Crystal record: Ni3Ag2Al (C2/m)

Ni3Ag2Al was derived from Ni3Cu2Ga (P-3m1) by replacing Ga by Al, then replacing Cu by Ag.

We optimised the atoms and lattice with plane-wave r2SCAN in our DFT code, keeping the symmetry. We then ran the hybrid HSE06 (our DFT code) on the result. For comparison we relaxed it with PBEsol (our DFT code).

Computing times, on virtual CPUs of a shared Intel Xeon server
Method | k-points | One run
r2SCAN (our DFT code) | 10×10×7 | 2 min on 1 CPU
r2SCAN (VASP) | 10×10×7 | not given
PBEsol (our DFT code) | 10×10×7 | 1.9 min on 1 CPU
rSCAN (VASP) | 10×10×7 | not given
TASK (VASP) | 10×10×7 | not given
HSE06 (our DFT code) | 8×8×6 | 96 s on 4 CPUs
PBEsol+DMFT (w2dynamics) | 10×10×6 | not given
One run is the wall time to compute the 6-atom cell from scratch, at fixed geometry with those k-points, plus any analysis of its bands, orbitals and charges, which differs between methods. DMFT's k-points and times are for primitive cells, which can have fewer atoms, and one run covers its bands and all the iterations of its loop.

The properties listed below are for a state with no moment on Ni. HSE06 tends to make a metal's bands too wide and its moments too large, so a GGA is often nearer to measurement. The density of states is a broadened average over interpolated bands, and can be 20% or more from the value at the Fermi level itself. A review of the runs doubts the density of states from HSE06 (our DFT code), as the k-mesh, or the interpolation on it, may be too coarse.

Monoclinic, C2/m (No. 12), with a = 7.164 Å, b = 4.230 Å, c = 5.178 Å, β = 91.9°
Ni 2a (0, 0, 0), 4i (0.333, 0, 0.353)
Ag 4i (0.667, 0, 0.158)
Al 2c (0, 0, 1/2)

At 0 K, PBEsol finds it unstable against strain. The machine-learned potential PET-OMat-S relaxes the crystal into a higher symmetry, or very nearly so.

Property | Method and value
Formation energy (eV/atom) | r2SCAN gives 0.013, PBEsol gives −0.050
Volume per atom (Å³) | r2SCAN gives 13.07, PBEsol gives 12.89
Density of states at E_F (states/eV per atom) | r2SCAN gives 0.46, HSE06 gives 0.31, PBEsol gives 0.49
Highest phonon at Γ (cm⁻¹) | PBEsol gives 277

It has no band gap in r2SCAN, and the states at the Fermi level are mainly Ni d. It has none in HSE06 either. The force field EAM disagrees on the volume per atom, giving 14.31 Å³. Dynamical mean-field theory (PBEsol+DMFT in w2dynamics; U = 8.5 eV and J = 0.93 eV on Ni d) describes the paramagnet at 600 K. Such results depend on U and J. The paramagnet is a Fermi liquid. It has a mass enhancement of 1.5 and no large unscreened d moment.